Relaxed structures: HInO2

In HInO2, one In atom in 8 was replaced by Zn or Zr. All runs used one cell of 32 atoms, in which the atoms and the lattice relaxed.

HInO2 (Pmn21), relaxed in PBE (VASP):
{"group": "Pmn2_1", "cell": {"a": 3.337, "b": 4.643, "c": 5.373}, "sites": [["H", "2a", 0, 0.8019, 0.4802], ["In", "2a", 0, 0.7272, 0.0003], ["O", "2a", 0, 0.5248, 0.6363], ["O", "2a", 0, 0.9824, 0.3651]]}

Zn substituting for In in HInO2 (Pmn21), 1 in 8, spin-polarized, relaxed in PBE (VASP):
32
Lattice="0 -4.6376 5.3496 0 4.6261 5.3397 -6.6106 4.6318 -0.005" pbc="T T T"
O 0 0.102 1.968
H -3.295 0.92 2.569
H 0 0.919 2.618
In -4.974 3.367 2.672
In -1.645 3.378 2.672
O 0 -2.45 3.408
O -3.31 2.194 3.391
O 0 2.195 3.448
O -4.948 -0.1 4.636
O -1.595 -0.055 4.62
O -1.663 4.532 4.631
O -5.016 4.577 4.615
H -4.99 -0.951 5.243
H -1.59 -0.875 5.242
H -1.621 3.681 5.238
H -5.02 3.756 5.237
In -3.263 1.244 5.343
Zn 0 1.267 5.326
In -3.347 5.876 5.338
In 0 -3.383 5.353
O -1.672 -2.216 6.077
O -4.939 2.416 6.072
O -1.579 2.403 6.055
O -5.032 7.035 6.05
O -3.312 0.07 7.298
O 0 0.058 7.253
O -3.299 4.702 7.293
H -3.315 0.914 7.914
H 0 0.901 7.851
In -4.965 3.372 8.017
In -1.636 3.362 8.016
O -3.3 2.188 8.736

Zr substituting for In in HInO2 (Pmn21), 1 in 8, relaxed in PBE (VASP):
32
Lattice="0 -4.6836 5.3863 0 4.7123 5.4111 -6.7213 4.6979 0.0124" pbc="T T T"
O 0 0.071 1.948
H -3.325 0.921 2.58
H 0 0.865 2.572
In -5.043 3.411 2.743
In -1.698 3.441 2.689
O 0 -2.477 3.415
O -3.35 2.243 3.448
O 0 2.251 3.556
O -5.042 -0.064 4.64
O -1.597 -0.063 4.706
O -5.124 4.635 4.719
O -1.679 4.634 4.652
H -5.061 -0.864 5.258
H -1.644 -0.915 5.31
H -5.077 3.783 5.322
H -1.661 3.834 5.27
In 0 -3.368 5.387
In -3.373 1.296 5.401
Zr 0 1.373 5.387
In -3.349 5.994 5.413
O -1.687 -2.203 6.136
O -5.035 2.495 6.148
O -1.579 2.411 6.157
O -5.142 7.109 6.169
O 0 0.107 7.339
O -3.399 0.107 7.356
O -3.323 4.805 7.369
H -3.397 0.935 7.979
H 0 0.926 7.986
In -1.678 3.425 8.142
In -5.023 3.455 8.088
O -3.371 2.257 8.847
